Relaxed structures: TiBiAl2O6

Shear strain was applied to TiBiAl2O6 between [11-20] and [1-100]. The strain is the decrease of the right angle between them, in hundredths of a radian. Indices refer to the conventional cell of the ordered crystal (R3). Only the atoms relaxed in the strained cells.

TiBiAl2O6 (R3), +1.5% shear strain between [11-20] and [1-100], spin-polarized, relaxed in PBEsol (VASP):
10
Lattice="0.0224 2.9911 4.4299 -2.6016 -1.515 4.4299 2.5792 -1.4761 4.4299" pbc="T T T"
Al 0.012 0.009 2.823
O 1.998 -0.052 6.046
O -1.009 -1.743 6.116
O -0.93 1.687 6.086
Ti -0.039 0.014 6.762
O 1.055 -0.963 8.207
O -1.388 -0.44 8.225
O 0.33 1.445 8.264
Al -0.002 0.002 9.565
Bi -0.026 0.042 13.046

TiBiAl2O6 (R3), +3% shear strain between [11-20] and [1-100], spin-polarized, relaxed in PBEsol (VASP):
10
Lattice="0.0449 2.9911 4.4299 -2.6128 -1.5344 4.4299 2.568 -1.4567 4.4299" pbc="T T T"
Al 0.015 0.01 2.824
O 1.998 -0.034 6.049
O -1.022 -1.754 6.119
O -0.913 1.68 6.079
Ti -0.045 0.012 6.762
O 1.048 -0.96 8.207
O -1.391 -0.452 8.225
O 0.339 1.445 8.264
Al 0.003 0.002 9.563
Bi -0.031 0.05 13.047

TiBiAl2O6 (R3), +4.5% shear strain between [11-20] and [1-100], spin-polarized, relaxed in PBEsol (VASP):
10
Lattice="0.0673 2.9911 4.4299 -2.624 -1.5538 4.4299 2.5567 -1.4373 4.4299" pbc="T T T"
Al 0.017 0.01 2.824
O -1.036 -1.761 6.121
O 1.997 -0.012 6.054
O -0.896 1.674 6.072
Ti -0.048 0.008 6.762
O 1.04 -0.957 8.208
O -1.396 -0.464 8.225
O 0.348 1.444 8.262
Al 0.009 0.003 9.562
Bi -0.036 0.056 13.049
